Relaxed structures: Cd5Zn2Se2Te5

In Cd5Zn2Se2Te5, every Zn atom was replaced by Be, Mg or Hg. Each began in the structure of Cd5Zn2Se2Te5, and the atoms and the lattice relaxed within its symmetry.

Cd5Be2Se2Te5 (R3m), unstable to distortion according to a learned potential, relaxed in PBEsol (VASP):
{"group": "R3m", "cell": {"a": 4.321, "c": 75.446}, "sites": [["Be", "3a", 0, 0, 0.4317], ["Be", "3a", 0, 0, 0.8581], ["Cd", "3a", 0, 0, 0.1442], ["Cd", "3a", 0, 0, 0.2798], ["Cd", "3a", 0, 0, 0.5667], ["Cd", "3a", 0, 0, 0.7176], ["Cd", "3a", 0, 0, 0.9987], ["Se", "3a", 0, 0, 0.2453], ["Se", "3a", 0, 0, 0.5317], ["Te", "3a", 0, 0, 0.1073], ["Te", "3a", 0, 0, 0.3997], ["Te", "3a", 0, 0, 0.6809], ["Te", "3a", 0, 0, 0.8263], ["Te", "3a", 0, 0, 0.962]]}

Cd5Mg2Se2Te5 (R3m), relaxed in PBEsol (VASP):
{"group": "R3m", "cell": {"a": 4.496, "c": 76.947}, "sites": [["Cd", "3a", 0, 0, 0.0024], ["Cd", "3a", 0, 0, 0.2862], ["Cd", "3a", 0, 0, 0.4293], ["Cd", "3a", 0, 0, 0.7186], ["Cd", "3a", 0, 0, 0.8546], ["Mg", "3a", 0, 0, 0.1385], ["Mg", "3a", 0, 0, 0.57], ["Se", "3a", 0, 0, 0.4638], ["Se", "3a", 0, 0, 0.7529], ["Te", "3a", 0, 0, 0.0388], ["Te", "3a", 0, 0, 0.1747], ["Te", "3a", 0, 0, 0.3226], ["Te", "3a", 0, 0, 0.6063], ["Te", "3a", 0, 0, 0.8911]]}

Cd5Hg2Se2Te5 (R3m), relaxed in PBEsol (VASP):
{"group": "R3m", "cell": {"a": 4.521, "c": 77.337}, "sites": [["Cd", "3a", 0, 0, 0.0025], ["Cd", "3a", 0, 0, 0.2866], ["Cd", "3a", 0, 0, 0.4282], ["Cd", "3a", 0, 0, 0.7182], ["Cd", "3a", 0, 0, 0.8548], ["Hg", "3a", 0, 0, 0.1389], ["Hg", "3a", 0, 0, 0.5709], ["Se", "3a", 0, 0, 0.4624], ["Se", "3a", 0, 0, 0.7523], ["Te", "3a", 0, 0, 0.0387], ["Te", "3a", 0, 0, 0.1754], ["Te", "3a", 0, 0, 0.3229], ["Te", "3a", 0, 0, 0.6071], ["Te", "3a", 0, 0, 0.8911]]}
